Computed properties of MgAlAsO (Pca21)

This crystal was modelled from MgGaNO (Pca21) by replacing N by As, then replacing Ga by Al.

Method
The DFT code relaxed the cell in r2SCAN, with the DFT code's soft PAW datasets, plane waves to 500 eV, Gaussian smearing of 0.02 eV. A copy was also relaxed with the hybrid HSE06 and PBEsol.

Computing times, on virtual CPUs of a shared Intel Xeon server
Method | k-points | One run
r2SCAN | 4×3×4 | 1.9 min on 1 CPU
PBEsol | 4×3×4 | 55 s on 1 CPU
r2SCAN+D3(BJ) | 4×3×4 | 50 s on 1 CPU
DD-r2SCANH | 2×2×2 | 1.9 min on 1 CPU
HSE06 | 3×2×3 | 2.4 min on 1 CPU
One run is the wall time to compute the 16-atom cell from scratch, at fixed geometry with those k-points, plus any analysis of its bands, orbitals and charges, which differs between methods. One run of DD-r2SCANH leaves out the run for its permittivity. Semilocal runs correct the energies, forces and stresses of HSE06 for a coarse k-mesh, and a single run's time leaves them out.

The HSE06 k-mesh is coarse, which can put its gap about 0.05 eV off.

Structure
The crystal is orthorhombic (Pca21). Its primitive cell in extended XYZ format, in Å:
16
Lattice="6.2624 0 0 0 7.0875 0 0 0 5.9933" pbc="T T T"
As 0.496 4.642 3.872
As 5.766 2.445 0.876
As 2.635 4.642 0.876
As 3.627 2.445 3.872
O 0.505 0.817 3.66
O 5.757 6.27 0.663
O 2.626 0.817 0.663
O 3.637 6.27 3.66
Mg 0.793 0.545 5.707
Mg 5.47 6.542 2.71
Mg 2.338 0.545 2.71
Mg 3.924 6.542 5.707
Al 0.281 4.665 0.293
Al 5.982 2.423 3.289
Al 2.851 4.665 3.289
Al 3.412 2.423 0.293

Properties
Property | Method and value
Band gap (eV) | r2SCAN gives 1.85, HSE06 gives 2.09, PBEsol gives 1.16
Formation energy (eV/atom) | r2SCAN gives −1.632, HSE06 gives −1.555, PBEsol gives −1.462
Volume per atom (Å³) | r2SCAN gives 16.63, HSE06 gives 16.59, PBEsol gives 16.53
Mean static permittivity | r2SCAN gives 11.3
Harmonic-mean electron mass (m_e) | r2SCAN gives 0.234, HSE06 gives 0.231

In r2SCAN the gap is indirect; the valence edge is mainly As p. The hybrid DD-r2SCANH in a DFT program disagrees on the band gap, giving 2.66 eV.

Stability
At 0 K, r2SCAN finds no imaginary vibration at the zone centre.